Relaxed structures: Ti6HfCN6

The amount of O in Ti6HfCN6 was varied, by putting it in place of one N atom (site 6 of 6) in cells of 56 and 14 atoms. In each cell the atoms and the lattice relaxed.

Ti6HfCN6 (R3m), relaxed in PBEsol:
{"group": "R3m", "cell": {"a": 3.021, "c": 51.552}, "sites": [["C", "3a", 0, 0, 0.0689], ["Hf", "3a", 0, 0, 0.4286], ["N", "3a", 0, 0, 0.2153], ["N", "3a", 0, 0, 0.3546], ["N", "3a", 0, 0, 0.5021], ["N", "3a", 0, 0, 0.6417], ["N", "3a", 0, 0, 0.7888], ["N", "3a", 0, 0, 0.9284], ["Ti", "3a", 0, 0, 0.1458], ["Ti", "3a", 0, 0, 0.2851], ["Ti", "3a", 0, 0, 0.5719], ["Ti", "3a", 0, 0, 0.7122], ["Ti", "3a", 0, 0, 0.8584], ["Ti", "3a", 0, 0, 0.9982]]}

Ti6HfCN6 (R3m), relaxed in HSE06:
{"group": "R3m", "cell": {"a": 3.024, "c": 51.7}, "sites": [["C", "3a", 0, 0, 0.9312], ["Hf", "3a", 0, 0, 0.5715], ["N", "3a", 0, 0, 0.0717], ["N", "3a", 0, 0, 0.2111], ["N", "3a", 0, 0, 0.3583], ["N", "3a", 0, 0, 0.498], ["N", "3a", 0, 0, 0.6455], ["N", "3a", 0, 0, 0.7846], ["Ti", "3a", 0, 0, 0.0019], ["Ti", "3a", 0, 0, 0.1417], ["Ti", "3a", 0, 0, 0.2877], ["Ti", "3a", 0, 0, 0.428], ["Ti", "3a", 0, 0, 0.7148], ["Ti", "3a", 0, 0, 0.8541]]}

Ti6HfCN6 (R3m), relaxed in HSE03:
{"group": "R3m", "cell": {"a": 3.025, "c": 51.734}, "sites": [["C", "3a", 0, 0, 0.0688], ["Hf", "3a", 0, 0, 0.4285], ["N", "3a", 0, 0, 0.2154], ["N", "3a", 0, 0, 0.3545], ["N", "3a", 0, 0, 0.502], ["N", "3a", 0, 0, 0.6417], ["N", "3a", 0, 0, 0.7889], ["N", "3a", 0, 0, 0.9283], ["Ti", "3a", 0, 0, 0.1459], ["Ti", "3a", 0, 0, 0.2852], ["Ti", "3a", 0, 0, 0.5719], ["Ti", "3a", 0, 0, 0.7123], ["Ti", "3a", 0, 0, 0.8583], ["Ti", "3a", 0, 0, 0.9981]]}

O substituting for N (site 6 of 6) in Ti6HfCN6 (R3m), 4.17% O, relaxed in r2SCAN:
{"group": "R3m", "cell": {"a": 6.089, "c": 51.882}, "sites": [["C", "3a", 0, 0, 0.5691], ["C", "9b", 0.1669, 0.3337, 0.9025], ["Hf", "3a", 0, 0, 0.9285], ["Hf", "9b", 0, 0.5, 0.9285], ["N", "3a", 0, 0, 0.002], ["N", "3a", 0, 0, 0.2886], ["N", "3a", 0, 0, 0.4279], ["N", "3a", 0, 0, 0.7154], ["N", "3a", 0, 0, 0.8551], ["N", "9b", 0.0005, 0.5003, 0.0019], ["N", "9b", 0.0007, 0.5003, 0.7152], ["N", "9b", 0.0018, 0.5009, 0.8544], ["N", "9b", 0.1667, 0.3334, 0.4751], ["N", "9b", 0.1668, 0.3335, 0.622], ["N", "9b", 0.1678, 0.3355, 0.762], ["O", "3a", 0, 0, 0.1416], ["Ti", "3a", 0, 0, 0.0719], ["Ti", "3a", 0, 0, 0.2123], ["Ti", "3a", 0, 0, 0.3585], ["Ti", "3a", 0, 0, 0.4983], ["Ti", "3a", 0, 0, 0.6458], ["Ti", "3a", 0, 0, 0.7851], ["Ti", "9b", 0.0019, 0.501, 0.3583], ["Ti", "9b", 0.0142, 0.5071, 0.4989], ["Ti", "9b", 0.1668, 0.3335, 0.4053], ["Ti", "9b", 0.167, 0.334, 0.5457], ["Ti", "9b", 0.1672, 0.3344, 0.9791], ["Ti", "9b", 0.1739, 0.3479, 0.1178]]}

O substituting for N (site 6 of 6) in Ti6HfCN6 (R3m), 4.17% O, relaxed in PBEsol:
{"group": "R3m", "cell": {"a": 6.048, "c": 51.536}, "sites": [["C", "3a", 0, 0, 0.4311], ["C", "9b", 0.0004, 0.5002, 0.431], ["Hf", "3a", 0, 0, 0.0714], ["Hf", "9b", 0, 0.5, 0.0715], ["N", "3a", 0, 0, 0.1449], ["N", "3a", 0, 0, 0.2846], ["N", "3a", 0, 0, 0.5721], ["N", "3a", 0, 0, 0.7113], ["N", "3a", 0, 0, 0.9979], ["N", "9b", 0, 0.5, 0.8583], ["N", "9b", 0.0002, 0.5001, 0.7112], ["N", "9b", 0.0022, 0.5011, 0.5713], ["N", "9b", 0.1669, 0.3338, 0.3313], ["N", "9b", 0.1669, 0.3339, 0.6181], ["N", "9b", 0.1676, 0.3351, 0.479], ["O", "3a", 0, 0, 0.8584], ["Ti", "3a", 0, 0, 0.2149], ["Ti", "3a", 0, 0, 0.3542], ["Ti", "3a", 0, 0, 0.5017], ["Ti", "3a", 0, 0, 0.6415], ["Ti", "3a", 0, 0, 0.7879], ["Ti", "3a", 0, 0, 0.9281], ["Ti", "9b", 0.0004, 0.5002, 0.9281], ["Ti", "9b", 0.0006, 0.5003, 0.7878], ["Ti", "9b", 0.001, 0.5005, 0.3542], ["Ti", "9b", 0.0138, 0.5069, 0.2155], ["Ti", "9b", 0.1676, 0.3351, 0.9749], ["Ti", "9b", 0.1735, 0.347, 0.8345]]}

O substituting for N (site 6 of 6) in Ti6HfCN6 (R3m), 16.7% O, relaxed in r2SCAN:
14
Lattice="1.5261 2.6433 0 -1.5261 2.6433 0 0 -1.7622 17.3044" pbc="T T T"
O 0 1.762 1.288
Ti 0 3.524 2.633
N 0 0 3.716
Ti 0 1.762 4.903
N 0 3.524 6.145
Ti 0 0 7.377
N 0 1.762 8.551
Ti 0 3.524 9.732
N 0 0 10.984
Hf 0 1.762 12.369
C 0 3.524 13.697
Ti 0 0 14.934
N 0 1.762 16.197
Ti 0 3.524 17.258

O substituting for N (site 6 of 6) in Ti6HfCN6 (R3m), 16.7% O, relaxed in PBEsol:
14
Lattice="1.5152 2.6244 0 -1.5152 2.6244 0 0 -1.7496 17.1915" pbc="T T T"
O 0 1.75 1.284
Ti 0 3.499 2.607
N 0 0 3.692
Ti 0 1.75 4.874
N 0 3.499 6.101
Ti 0 0 7.322
N 0 1.75 8.49
Ti 0 3.499 9.669
N 0 0 10.902
Hf 0 1.75 12.282
C 0 3.499 13.619
Ti 0 0 14.843
N 0 1.75 16.09
Ti 0 3.499 17.161

O substituting for N (site 6 of 6) in Ti6HfCN6 (R3m), 16.7% O, relaxed in HSE06:
14
Lattice="1.5211 2.6346 0 -1.5211 2.6346 0 0 -1.7564 17.1826" pbc="T T T"
O 0 1.756 1.275
Ti 0 3.513 2.638
N 0 0 3.701
Ti 0 1.756 4.855
N 0 3.513 6.106
Ti 0 0 7.336
N 0 1.756 8.486
Ti 0 3.513 9.65
N 0 0 10.9
Hf 0 1.756 12.285
C 0 3.513 13.606
Ti 0 0 14.842
N 0 1.756 16.077
Ti 0 3.513 17.112

O substituting for N (site 6 of 6) in Ti6HfCN6 (R3m), 16.7% O, relaxed in HSE03:
14
Lattice="1.5205 2.6336 0 -1.5205 2.6336 0 0 -1.7557 17.2151" pbc="T T T"
O 0 1.756 1.279
Ti 0 3.511 2.636
N 0 0 3.706
Ti 0 1.756 4.87
N 0 3.511 6.117
Ti 0 0 7.345
N 0 1.756 8.502
Ti 0 3.511 9.673
N 0 0 10.917
Hf 0 1.756 12.305
C 0 3.511 13.634
Ti 0 0 14.865
N 0 1.756 16.109
Ti 0 3.511 17.154
